Computed properties of Ta2NbWMo2 (Cmmm)

Ta2NbWMo2 was built from Ta2NbWRu2 (P2/m; itself made from TaRu by substitution) by replacing Ru by Mo.

Method
The geometry is from r2SCAN (500 eV cutoff) under symmetry constraints. Values from the hybrid HSE06 follow a separate relaxation.

Computing times, on virtual CPUs of a shared AMD EPYC server
Method | k-points | One run
r2SCAN | 8×11×8 | 76 s on 1 CPU
r2SCAN+SOC | 8×11×8 | 72 s on 2 CPUs
HSE12s | 7×9×7 | 46 s on 6 CPUs
HSE06 | 7×9×7 | 42 s on 6 CPUs
One run is the wall time to compute the 6-atom cell from scratch, at fixed geometry with those k-points, plus any analysis of its bands, orbitals and charges, which differs between methods.

The plasma energy is the unscreened one, from the bands' slopes on the Fermi surface, which was sampled on a fine grid of its own, and not on the k-mesh. It is not the plasmon's energy, which is shifted by transitions between bands. Among metals that have been measured, Drude fits to optical data mostly come within 10% of such values for simple and noble metals. They are up to about 40% lower for transition metals and their compounds, and lower still for strongly correlated ones. The mean over directions is a root mean square. Spin-orbit coupling can matter with Ta and W: in tests on metals with 5d elements, it lowered the plasma energy by 5% typically and 17% at most. The resistivity is only the part that phonons cause in a perfect, ordered crystal, by the Boltzmann equation with harmonic phonons and no thermal expansion. In tests, half of 74 compounds measured 1.1 to 2 times r2SCAN's value, or 1.2 to 2.1 times PBEsol's, in part from their defects. A quarter measured more, carbides often several times as much, and a few about a third less than was computed. Spin-orbit coupling is left out, and can matter with Ta or W: in tests with Ta, W, Re, Ir and Pt, leaving it out put the resistivity 4 to 36% low. The mean over directions is the inverse of the mean conductivity, and is near a polycrystal's value. HSE06 tends to make a metal's bands too wide and its moments too large, so a GGA is often nearer to measurement.

Structure
The crystal is orthorhombic (Cmmm). Its primitive cell in fractional coordinates:
a, b, c = 4.556, 3.219, 7.199 Å; α, β, γ = 90°, 108.45°, 90°
Nb 0.5 0.5 0
Mo 0.3341 0 0.6682
Mo 0.6659 0 0.3318
Ta 0.8321 0.5 0.6642
Ta 0.1679 0.5 0.3358
W 0 0 0

Properties
Property | r2SCAN | HSE06
Formation energy (eV/atom) | −0.144 | −0.148
Volume per atom (Å³) | 16.69 | 16.57
Resistivity from phonons at 300 K (mean over directions), in μΩ cm | 5.3 | n/a
Drude plasma energy (mean over directions), in eV | 7.66 | n/a

It has no band gap in r2SCAN. It has none in HSE12s or HSE06 either.

Stability
At 0 K, r2SCAN finds no imaginary vibration in a supercell of 216 atoms.